Tetragonal TiMoRu3Ni3 from first principles

The starting structure is that of TaCo3 (Pm-3m), with Co replaced by equal parts of Ru and Ni and Ta replaced by equal parts of Ti and Mo in one ordered arrangement.

Method
VASP relaxed the cell in r2SCAN, with PBE PAW potentials (Ti_sv, Ni, Mo_sv, Ru_pv), a 450 eV cutoff, Gaussian smearing of 0.1 eV. A copy was also relaxed with PBEsol (VASP) and the machine-learned potential MACE-MPA-0.

Computing times, on virtual CPUs of a shared Intel Xeon server
Method | k-points | One run
r2SCAN (VASP) | 9×9×5 | not given
r2SCAN (GPAW) | 9×9×5 | 2.8 min on 8 CPUs
PBEsol (VASP) | 9×9×5 | not given
rSCAN (VASP) | 9×9×5 | not given
MACE-MPA-0 | n/a | under 1 s on 1 CPU
One run is the wall time to compute the 8-atom cell from scratch, at fixed geometry with those k-points, plus any analysis of its bands, orbitals and charges, which differs between methods.

The properties listed below are for a state with no moment on Ni. The density of states is a broadened average over interpolated bands, and can be 20% or more from the value at the Fermi level itself.

Structure
The crystal is tetragonal (P4mm). Its primitive cell in JSON:
{"lattice_angstrom": [[3.7284, 0.0, 0.0], [0.0, 3.7284, 0.0], [0.0, 0.0, 7.4148]], "species": ["Ti", "Ni", "Ni", "Ni", "Mo", "Ru", "Ru", "Ru"], "fractional": [[0.0, 0.0, 0.9912], [0.5, 0.5, 0.51], [0.5, 0.0, 0.7417], [0.0, 0.5, 0.7417], [0.0, 0.0, 0.5016], [0.5, 0.5, 0.9832], [0.5, 0.0, 0.2653], [0.0, 0.5, 0.2653]]}

Properties
Formation energy (eV/atom): r2SCAN gives −0.184, PBEsol gives −0.195, MACE-MPA-0 gives −0.176
Volume per atom (Å³): r2SCAN gives 12.88, PBEsol gives 12.66, MACE-MPA-0 gives 13.23
Bulk modulus (GPa): MACE-MPA-0 gives 217
Density of states at E_F (states/eV per atom): r2SCAN gives 0.72, PBEsol gives 0.78

It has no band gap in r2SCAN, and the states at the Fermi level are mainly Ru d and Ni d. Local-orbital vdW-DF2 in the program SIESTA disagrees on the volume per atom, giving 14.16 Å³.

Stability
At 0 K, MACE-MPA-0 finds no imaginary vibration in a supercell of 32 atoms.